Relaxed structures: BaRuPtO6

One point defect at a time was put into BaRuPtO6: O vacancy; O interstitial; Cu interstitial. The perfect cell has 27 atoms. Its lattice was held, and the atoms relaxed.

A neutral O vacancy in BaRuPtO6 (P312), 27-atom cell, spin-polarized, relaxed in r2SCAN:
26
Lattice="5.2669 0 5.6512 -2.6334 4.5612 5.6512 -2.6334 -4.5612 5.6512" pbc="T T T"
O -1.593 2.897 3.815
O -1.614 -2.952 3.854
O 3.152 0.019 3.984
Ba -0.055 -0.006 5.689
O -0.925 -1.931 7.331
O -3.167 0.017 7.288
O -1.091 1.9 7.305
O 1.586 2.818 7.418
O 1.6 -2.937 7.496
O 1.935 0.061 7.538
Pt -2.599 -1.547 8.388
Ru -2.655 1.5 8.421
Pt 2.64 -1.539 8.516
Ru 2.602 1.531 8.524
Pt -0.082 3.107 8.456
Ru 0.039 -3.013 8.617
O -1.853 0.013 9.404
O -1.676 -2.939 9.471
O 3.322 0.025 9.539
O -1.726 2.824 9.494
O 0.974 -1.754 9.649
O 1.338 1.94 9.752
Ba 0.014 0.054 11.35
Ba 2.576 4.473 11.262
O 1.611 2.815 13.036
O 1.535 -2.847 13.052

A neutral O vacancy in BaRuPtO6 (P312), 27-atom cell, spin-polarized, relaxed in PBEsol (doubtful):
26
Lattice="5.265 0 5.5592 -2.6325 4.5596 5.5592 -2.6325 -4.5596 5.5592" pbc="T T T"
O -1.616 -2.945 3.75
O -1.589 2.891 3.808
O 3.092 0.044 3.973
Ba -0.068 0.003 5.598
O -0.973 -2.068 7.223
O -3.125 -0.019 7.153
O -1.074 1.881 7.179
O 1.603 -2.876 7.323
O 1.975 0.092 7.361
O 1.577 2.867 7.377
Ru -2.64 1.492 8.249
Pt -2.596 -1.578 8.285
Pt 2.665 -1.522 8.327
Pt -0.148 3.215 8.276
Ru 2.577 1.537 8.42
Ru 0.077 -3.054 8.466
O -1.886 0.024 9.271
O -1.796 2.905 9.263
O -1.652 -2.86 9.432
O 1.005 -1.726 9.419
O 3.348 0.015 9.373
O 1.351 1.819 9.671
Ba 2.618 4.484 11.106
Ba 0.006 -0.026 11.183
O 1.611 2.771 12.747
O 1.543 -2.841 12.858

A neutral O interstitial in BaRuPtO6 (P312), 27-atom cell, spin-polarized, relaxed in r2SCAN:
28
Lattice="5.2669 0 5.6512 -2.6334 4.5612 5.6512 -2.6334 -4.5612 5.6512" pbc="T T T"
O -1.488 -2.841 3.812
O 3.339 -0.015 3.763
Ba 0.056 -0.052 5.588
O -1.009 1.772 7.195
O 1.647 -2.837 7.29
O -0.975 -1.853 7.299
O 2.159 -0.009 7.271
O 1.748 2.753 7.334
O -3.174 -0.008 7.401
Ru -2.535 1.554 8.347
Pt 0.034 3.025 8.315
Ru 0.076 -3.08 8.391
Pt 2.714 -1.572 8.378
Pt -2.458 -1.441 8.547
Ru 2.58 1.444 8.464
O 0.864 1.531 9.31
O -1.663 0.166 9.383
O -1.643 2.93 9.355
O 1.089 -1.84 9.474
O 3.235 -0.052 9.52
O -1.416 -2.798 9.563
O 3.008 2.623 9.946
O -3.692 -1.276 10.041
Ba 0.135 -0.046 11.275
Ba 2.487 -4.218 11.388
O 1.69 2.784 12.914
O -3.192 0.052 12.953
O 1.648 -2.777 13.311

A neutral O interstitial in BaRuPtO6 (P312), 27-atom cell, spin-polarized, relaxed in PBEsol:
28
Lattice="5.265 0 5.5592 -2.6325 4.5596 5.5592 -2.6325 -4.5596 5.5592" pbc="T T T"
O 3.325 -0.014 3.721
O -1.489 -2.844 3.762
Ba 0.067 -0.031 5.506
O 2.157 -0.015 7.144
O -1.012 1.78 7.074
O 1.659 -2.852 7.165
O -0.963 -1.866 7.153
O 1.717 2.73 7.193
O -3.157 0.007 7.258
Ru 0.083 -3.076 8.25
Pt 2.713 -1.57 8.243
Ru -2.541 1.554 8.218
Pt 0.031 3.022 8.192
Ru 2.587 1.446 8.334
Pt -2.454 -1.443 8.391
O -1.656 0.156 9.229
O 0.866 1.535 9.174
O -1.637 2.913 9.236
O 1.085 -1.835 9.329
O -1.423 -2.795 9.407
O 3.241 -0.046 9.373
O 3.003 2.628 9.782
O -3.692 -1.26 9.885
Ba 0.125 -0.068 11.099
Ba 2.495 -4.232 11.203
O -3.192 0.041 12.739
O 1.7 2.795 12.706
O 1.624 -2.741 13.058

A neutral Cu interstitial in BaRuPtO6 (P312), 27-atom cell, spin-polarized, relaxed in PBEsol (doubtful):
28
Lattice="5.265 0 5.5592 -2.6325 4.5596 5.5592 -2.6325 -4.5596 5.5592" pbc="T T T"
Ba 0.048 0.025 0.203
O 3.308 0.035 3.961
Ba 0.072 -0.007 5.521
O -3.164 0.035 7.082
O -0.874 -1.817 7.216
O -0.897 1.778 7.202
O 2.048 -0.003 7.279
Pt -2.555 -1.49 8.23
Ru -2.507 1.518 8.208
Pt 2.704 -1.576 8.301
Ru 2.704 1.471 8.301
Ru 0.019 -3.042 8.394
Pt 0.066 3.07 8.372
O -4.283 -1.425 9.233
O -1.857 0.036 9.237
O -4.262 1.425 9.216
O 3.361 -0.003 9.323
O -1.591 -2.782 9.4
O 1.072 -1.797 9.392
O 1.207 1.798 9.382
O -1.615 2.743 9.386
Ba 0.096 0.025 10.84
O 1.569 -2.761 12.779
O 1.704 2.763 12.769
O -0.839 -1.425 12.928
O -3.264 0.036 12.924
O -0.859 1.425 12.945
Cu 0.072 -0.018 13.86

A neutral Cu interstitial in BaRuPtO6 (P312), 27-atom cell, spin-polarized, relaxed in r2SCAN (second run):
28
Lattice="5.2667 0 5.6517 -2.6334 4.5611 5.6517 -2.6334 -4.5611 5.6517" pbc="T T T"
Ba 0.086 0.019 0.196
O 3.352 0.017 3.965
Ba 0.072 -0.042 5.613
O -3.208 0.017 7.261
O -0.916 1.763 7.306
O -0.846 -1.793 7.37
O 2.053 0.052 7.387
Ru -2.511 1.515 8.333
Pt 2.705 -1.551 8.439
Pt -2.546 -1.506 8.385
Ru 2.705 1.495 8.439
Ru 0.022 -3.046 8.545
Pt 0.056 3.055 8.493
O -4.289 -1.49 9.388
O -1.878 0.042 9.397
O -4.278 1.49 9.389
O 1.069 -1.772 9.54
O 3.358 0.052 9.491
O 1.13 1.735 9.514
O -1.643 2.768 9.508
O -1.573 -2.798 9.572
Ba 0.058 0.019 11.03
O 1.647 -2.826 13.015
O 1.708 2.789 12.99
O -0.834 -1.49 13.142
O -3.245 0.042 13.132
O -0.845 1.49 13.141
Cu 0.072 -0.013 14.091
